Relaxed structures: Cu3AsSe4

Shear strain was applied to Cu3AsSe4 between [100] and [001]. The strain is the decrease of the right angle between them, in hundredths of a radian. Only the atoms relaxed in the strained cells.

Cu3AsSe4 (I-42m), relaxed in r2SCAN (VASP):
{"group": "I-42m", "cell": {"a": 5.567, "c": 11.056}, "sites": [["As", "2b", 0, 0, 0.5], ["Cu", "2a", 0, 0, 0], ["Cu", "4d", 0, 0.5, 0.25], ["Se", "8i", 0.2462, 0.2462, 0.8711]]}

Cu3AsSe4 (I-42m), relaxed in PBEsol (GPAW):
{"group": "I-42m", "cell": {"a": 5.546, "c": 10.994}, "sites": [["As", "2b", 0, 0, 0.5], ["Cu", "2a", 0, 0, 0], ["Cu", "4d", 0, 0.5, 0.25], ["Se", "8i", 0.2429, 0.2429, 0.8699]]}

Cu3AsSe4 (I-42m), relaxed in AM05 (SIESTA):
{"group": "I-42m", "cell": {"a": 5.583, "c": 11.103}, "sites": [["As", "2b", 0, 0, 0.5], ["Cu", "2a", 0, 0, 0], ["Cu", "4d", 0, 0.5, 0.25], ["Se", "8i", 0.2403, 0.2403, 0.869]]}

Cu3AsSe4 (I-42m), +1.8% shear strain between [100] and [001], relaxed in r2SCAN (VASP):
{"group": "C2", "cell": {"a": 12.29, "b": 5.567, "c": 5.567, "beta": 115.9}, "sites": [["As", "2b", 0, 0.5007, 0.5], ["Cu", "2a", 0, 0.0021, 0], ["Cu", "4c", 0.2499, 0.0018, 0.75], ["Se", "4c", 0.1288, 0.2447, 0.3753], ["Se", "4c", 0.1289, 0.7521, 0.8831]]}

Cu3AsSe4 (I-42m), +1.8% shear strain between [100] and [001], relaxed in PBEsol (GPAW):
{"group": "C2", "cell": {"a": 12.225, "b": 5.546, "c": 5.547, "beta": 115.95}, "sites": [["As", "2b", 0, 0.501, 0.5], ["Cu", "2a", 0, 0.0024, 0], ["Cu", "4c", 0.25, 0.0017, 0.7499], ["Se", "4c", 0.13, 0.2412, 0.3732], ["Se", "4c", 0.1302, 0.7555, 0.8878]]}

Cu3AsSe4 (I-42m), +1.8% shear strain between [100] and [001], relaxed in AM05 (SIESTA):
{"group": "C2", "cell": {"a": 12.338, "b": 5.583, "c": 5.584, "beta": 115.87}, "sites": [["As", "2b", 0, 0.5008, 0.5], ["Cu", "2a", 0, 0.0024, 0], ["Cu", "4c", 0.25, 0.0018, 0.7499], ["Se", "4c", 0.1309, 0.2386, 0.3715], ["Se", "4c", 0.1311, 0.758, 0.8911]]}

Cu3AsSe4 (I-42m), +3.6% shear strain between [100] and [001], relaxed in r2SCAN (VASP):
{"group": "C2", "cell": {"a": 12.201, "b": 5.567, "c": 5.567, "beta": 115.07}, "sites": [["As", "2b", 0, 0.5017, 0.5], ["Cu", "2a", 0, 0.0043, 0], ["Cu", "4c", 0.2498, 0.0033, 0.75], ["Se", "4c", 0.1288, 0.243, 0.3756], ["Se", "4c", 0.129, 0.7506, 0.8839]]}

Cu3AsSe4 (I-42m), +3.6% shear strain between [100] and [001], relaxed in PBEsol (GPAW):
{"group": "C2", "cell": {"a": 12.136, "b": 5.546, "c": 5.547, "beta": 115.12}, "sites": [["As", "2b", 0, 0.5019, 0.5], ["Cu", "2a", 0, 0.0048, 0], ["Cu", "4c", 0.2499, 0.0033, 0.7498], ["Se", "4c", 0.1299, 0.2395, 0.3735], ["Se", "4c", 0.1302, 0.7538, 0.8884]]}

Cu3AsSe4 (I-42m), +3.6% shear strain between [100] and [001], relaxed in AM05 (SIESTA):
{"group": "C2", "cell": {"a": 12.249, "b": 5.583, "c": 5.584, "beta": 115.04}, "sites": [["As", "2b", 0, 0.5016, 0.5], ["Cu", "2a", 0, 0.0047, 0], ["Cu", "4c", 0.2498, 0.0036, 0.7496], ["Se", "4c", 0.1308, 0.237, 0.3718], ["Se", "4c", 0.1312, 0.7562, 0.8919]]}

Cu3AsSe4 (I-42m), +5.4% shear strain between [100] and [001], relaxed in r2SCAN (VASP):
{"group": "C2", "cell": {"a": 12.112, "b": 5.567, "c": 5.569, "beta": 114.23}, "sites": [["As", "2b", 0, 0.5022, 0.5], ["Cu", "2a", 0, 0.0061, 0], ["Cu", "4c", 0.2495, 0.0054, 0.7497], ["Se", "4c", 0.1288, 0.2416, 0.3752], ["Se", "4c", 0.1292, 0.7489, 0.8846]]}

Cu3AsSe4 (I-42m), +5.4% shear strain between [100] and [001], relaxed in PBEsol (GPAW):
{"group": "C2", "cell": {"a": 12.048, "b": 5.546, "c": 5.548, "beta": 114.28}, "sites": [["As", "2b", 0, 0.5027, 0.5], ["Cu", "2a", 0, 0.0068, 0], ["Cu", "4c", 0.2495, 0.0052, 0.7492], ["Se", "4c", 0.1299, 0.238, 0.3733], ["Se", "4c", 0.1304, 0.7521, 0.8893]]}

Cu3AsSe4 (I-42m), +5.4% shear strain between [100] and [001], relaxed in AM05 (SIESTA):
{"group": "C2", "cell": {"a": 12.16, "b": 5.583, "c": 5.585, "beta": 114.21}, "sites": [["As", "2b", 0, 0.5026, 0.5], ["Cu", "2a", 0, 0.0077, 0], ["Cu", "4c", 0.2496, 0.0049, 0.7496], ["Se", "4c", 0.1308, 0.2353, 0.3722], ["Se", "4c", 0.1313, 0.7545, 0.8931]]}
